Tetragonal HfZrW2Ge2 from first principles

This crystal was derived from HfTiNb2Ge2 (I4mm) by replacing Ti by Zr, then replacing Nb by V, then replacing V by W.

r2SCAN: meta-GGA DFT (our DFT code), gave the structure
HSE06: hybrid DFT (our DFT code), relaxed for itself
PBEsol: plane-wave DFT (our DFT code), relaxed for itself
r2SCAN+SOC: meta-GGA DFT (our DFT code), relaxed for itself

Computing times, on virtual CPUs of a shared AMD EPYC server
Method | k-points | One run
r2SCAN (our DFT code) | 10×10×10 | 81 s on 1 CPU
PBEsol (our DFT code) | 10×10×10 | 61 s on 1 CPU
MS0 (VASP) | 10×10×10 | not given
r2SCAN+SOC (our DFT code) | 10×10×10 | 1.8 min on 2 CPUs
HSE06 (our DFT code) | 8×8×8 | 80 s on 8 CPUs
One run is the wall time to compute the 6-atom cell from scratch, at fixed geometry with those k-points, plus any analysis of its bands, orbitals and charges, which differs between methods.

A machine-learned potential finds that this structure, once disturbed, distorts and gains at least 12 meV per atom. HSE06 tends to make a metal's bands too wide and its moments too large, so a GGA is often nearer to measurement. The density of states is a broadened average over interpolated bands, and can be 20% or more from the value at the Fermi level itself.

The crystal is tetragonal (I4mm). Its primitive cell in POSCAR format:
HfZrW2Ge2
1.0
-3.8567 0 0
0 3.8567 0
1.9283 -1.9283 -7.1123
Zr Ge W Hf
1 2 2 1
Direct
0.6535 0.6535 0.307
0.4574 0.4574 0.9148
0.1882 0.1882 0.3763
0.8231 0.3231 0.6463
0.3231 0.8231 0.6463
0.9909 0.9909 0.9817

Property | r2SCAN | HSE06 | PBEsol | r2SCAN+SOC
Formation energy (eV/atom) | −0.471 | −0.491 | −0.486 | −0.474
Volume per atom (Å³) | 17.63 | 17.56 | 17.29 | 17.63
Bulk modulus (GPa) | n/a | n/a | 182 | n/a
Density of states at E_F (states/eV per atom) | 0.43 | 0.32 | 0.47 | 0.34
Shear modulus (GPa) | n/a | n/a | 45 | n/a
Highest phonon at Γ (cm⁻¹) | 256 | 260 | 256 | n/a

It has no band gap in r2SCAN. It has none in HSE06 either.

At 0 K, r2SCAN finds no imaginary vibration at the zone centre, though HSE06 finds almost no stiffness against one strain.